Crystal record: TaV5Ni2 (P-4m2)

This crystal was modelled from Ti3Ni (Pm-3n) by replacing Ti by Ta, then replacing 83.3% of the Ta by V in an ordered pattern.

Structure relaxed by r2SCAN in our DFT code. Also run on that structure: the hybrid HSE06 (our DFT code) and RPA@r2SCAN (VASP). Relaxed separately: the machine-learned potential PET-OMat-S.

Computing times, on virtual CPUs of a shared AMD EPYC server
Method | k-points | One run
r2SCAN (our DFT code) | 7×7×7 | 47 s on 1 CPU
r2SCAN (VASP) | 7×7×7 | not given
HSE06 (our DFT code) | 6×6×6 | 63 s on 4 CPUs
HSE12s (our DFT code) | 6×6×6 | 72 s on 4 CPUs
RPA@r2SCAN (VASP) | n/a | not given
PET-OMat-S | n/a | under 1 s on 1 CPU
PBEsol+DMFT (w2dynamics) | 10×10×8 | not given
One run is the wall time to compute the 8-atom cell from scratch, at fixed geometry with those k-points, plus any analysis of its bands, orbitals and charges, which differs between methods. The RPA's time for a cell covers about twenty starts of its program, on the primitive cell and several k-meshes, which count as one run. DMFT's k-points and times are for primitive cells, which can have fewer atoms, and one run covers its bands and all the iterations of its loop.

The properties listed below are for a state with no moment on Ni. The RPA's numerical error is about 5 meV per atom in a crystal with a clear gap and 15 in one without, or at times three times that, so it doesn't resolve smaller differences. Its formation energies count from magnetic elements whose own energies can be 0.1 to 0.2 eV per atom off. HSE06 tends to make a metal's bands too wide and its moments too large, so a GGA is often nearer to measurement. The density of states is a broadened average over interpolated bands, and can be 20% or more from the value at the Fermi level itself.

Property | Method and value
Formation energy (eV/atom) | r2SCAN gives −0.125, RPA@r2SCAN gives −0.111, PET-OMat-S gives −0.123
Volume per atom (Å³) | r2SCAN gives 13.13, PET-OMat-S gives 13.34
Bulk modulus (GPa) | PET-OMat-S gives 182
Density of states within 0.4 eV of E_F (states/eV per atom) | r2SCAN gives 1.25, HSE06 gives 0.84

It has no band gap in r2SCAN, and the states at the Fermi level are mainly V d. It has none in HSE06 or HSE12s either. Dynamical mean-field theory (PBEsol+DMFT in w2dynamics; U = 8.5 eV and J = 0.93 eV on Ni d; U = 4.9 eV and J = 0.64 eV on V d) describes the paramagnet at 600 K. Such results depend on U and J. The paramagnet is a Fermi liquid. It has a mass enhancement of 1.4 and no large unscreened d moment.

At 0 K, PBEsol in our DFT code finds no imaginary vibration at the zone centre. Its r2SCAN energy of mixing from Ta3Ni and V3Ni in the Pm-3n structure is +27 meV/atom. In RPA@r2SCAN (VASP), at the r2SCAN geometry, this crystal's energy of mixing from Ta3Ni and V3Ni in the Pm-3n structure is −1.8 meV/atom. Between two structures, the frozen 4f shell of Ta can add up to 5 meV per atom for each 1% by which their volumes differ.

Tetragonal, P-4m2 (No. 115), with a = 4.690 Å, c = 4.775 Å
V 4j (0.248, 0, 0.243), 1b (1/2, 1/2, 0)
Ta 1c (1/2, 1/2, 1/2)
Ni 2g (0, 1/2, 0.248)